Computed properties of Lu2ScInN4 (I-4m2)

Lu2ScInN4 was derived from Y2ScInN4 (I-4m2; itself made from ScN by substitution) by replacing Y by Lu.

Structure relaxed by r2SCAN in the program VASP. Also run on that structure: the hybrid PBE0 (VASP). Relaxed separately: PBEsol (VASP) and the machine-learned potential PET-MAD-S 1.6+D3(BJ).

Computing times, on virtual CPUs of a shared server
Method | k-points | One run
r2SCAN (VASP) | 8×8×8 | not given
r2SCAN (GPAW) | 8×8×8 | 9.2 min on 8 CPUs
PBEsol (VASP) | 8×8×8 | not given
LAK (VASP) | 8×8×8 | not given
PBE0 (VASP) | 4×4×4 | not given
PET-MAD-S 1.6+D3(BJ) | n/a | under 1 s on 1 CPU
One run is the wall time to compute the 8-atom cell from scratch, at fixed geometry with those k-points, plus any analysis of its bands, orbitals and charges, which differs between methods.

Property | Method and value
Band gap (eV) | r2SCAN gives 1.06, PBE0 gives 2.48, PBEsol gives 0.54
Formation energy (eV/atom) | r2SCAN gives −1.554, PBEsol gives −1.421, PET-MAD-S 1.6+D3(BJ) gives −1.673
Volume per atom (Å³) | r2SCAN gives 12.81, PBEsol gives 12.56, PET-MAD-S 1.6+D3(BJ) gives 12.43
Bulk modulus (GPa) | PBEsol gives 188, PET-MAD-S 1.6+D3(BJ) gives 182
Harmonic-mean electron mass (m_e) | r2SCAN gives 0.309, PBEsol gives 0.242
Harmonic-mean hole mass (m_e) | r2SCAN gives 0.38, PBEsol gives 0.34
Shear modulus (GPa) | PBEsol gives 130, PET-MAD-S 1.6+D3(BJ) gives 139

In r2SCAN the gap is direct; the valence edge is mainly N p; the conduction edge is mainly Sc d and Lu d.

At 0 K, PBEsol finds no imaginary vibration at the zone centre.

The crystal is tetragonal, I-4m2 (No. 119), with a = 4.686 Å, c = 9.331 Å. Its sites are N 4e (0, 0, 0.247), 4f (1/2, 0, 0.006); Sc 2d (1/2, 0, 1/4); Lu 2a (0, 0, 0), 2c (0, 1/2, 1/4); In 2b (0, 0, 1/2). Lu has 6 N at 2.30 to 2.39 Å; Sc has 6 N at 2.28 to 2.34 Å; In has 6 N at 2.34 to 2.36 Å.